Computed properties of GeHfSn2O8 (P-4m2)

GeHfSn2O8 was modelled from GeSi3O8 (C2; itself made from SiO2 by substitution) by replacing Si by Hf, then replacing 66.7% of the Hf by Sn in an ordered pattern.

How was it computed?
We optimised the atoms and lattice with plane-wave PBEsol in VASP, keeping the symmetry. We then ran the hybrid HSE06@PBE (GPAW) and revTPSS (VASP) on the result. For comparison we relaxed it with the machine-learned potential MACE-MPA-0.

Computing times, on virtual CPUs of a shared server
Method | k-points | One run
PBEsol (VASP) | 4×4×3 | not given
revTPSS (VASP) | 4×4×3 | not given
HSE06@PBE (GPAW) | 3×3×2 | 2.5 min on 6 CPUs
MACE-MPA-0 | n/a | 1.1 s on 1 CPU
One run is the wall time to compute the 12-atom cell from scratch, at fixed geometry with those k-points, plus any analysis of its bands, orbitals and charges, which differs between methods.

A machine-learned potential finds that this structure, once disturbed, distorts and gains at least 53 meV per atom.

Where are the atoms?
The crystal is tetragonal (P-4m2). Its primitive cell in POSCAR format:
GeHfSn2O8
1.0
4.3172 -4.3172 0.0001
4.3172 4.3172 0.0001
-0.0001 0 8.659
O Hf Sn Ge
8 1 2 1
Direct
0.25 0.9994 0.3659
0.75 0.015 0.8878
0.0006 0.75 0.6341
0.515 0.25 0.1122
0.985 0.25 0.1122
0.25 0.5006 0.3659
0.75 0.485 0.8878
0.4994 0.75 0.6341
0.25 0.75 0.5
0.75 0.75 0.7677
0.25 0.25 0.2323
0.75 0.25 0

Hf has 4 O at 1.91 Å; Sn has 4 O at 1.92 Å; Ge has 4 O at 1.73 Å.

What does the calculation predict?
Band gap (eV): PBEsol gives 2.82, HSE06@PBE gives 4.67, revTPSS gives 3.10
Formation energy (eV/atom): PBEsol gives −1.863, MACE-MPA-0 gives −1.976
Volume per atom (Å³): PBEsol gives 26.90, MACE-MPA-0 gives 27.70
Harmonic-mean electron mass (m_e): PBEsol gives 0.696

In PBEsol the valence edge is mainly O p.

What is known of its stability?
At 0 K, MACE-MPA-0 finds it unstable, with imaginary vibration at the zone centre (down to 126i cm⁻¹).